Relaxed structures: ScAl

Biaxial strain was applied to ScAl in the (111) plane. Positive strain is tensile. The atoms and the rest of the lattice relaxed, so that the only stress is the imposed one.

ScAl (Pm-3m), +1.5% biaxial strain in the (111) plane, relaxed in PBEsol:
{"group": "R-3m", "cell": {"a": 4.801, "c": 5.782}, "sites": [["Al", "3a", 0, 0, 0], ["Sc", "3b", 0, 0, 0.5]]}

ScAl (Pm-3m), +3% biaxial strain in the (111) plane, relaxed in PBEsol:
{"group": "R-3m", "cell": {"a": 4.872, "c": 5.771}, "sites": [["Al", "3a", 0, 0, 0], ["Sc", "3b", 0, 0, 0.5]]}

ScAl (Pm-3m), +4.5% biaxial strain in the (111) plane, relaxed in PBEsol:
{"group": "R-3m", "cell": {"a": 4.943, "c": 5.762}, "sites": [["Al", "3a", 0, 0, 0], ["Sc", "3b", 0, 0, 0.5]]}

ScAl (Pm-3m), +4.5% biaxial strain in the (111) plane, other dimensions held, relaxed in PBEsol:
{"group": "R-3m", "cell": {"a": 4.943, "c": 5.793}, "sites": [["Al", "3a", 0, 0, 0], ["Sc", "3b", 0, 0, 0.5]]}
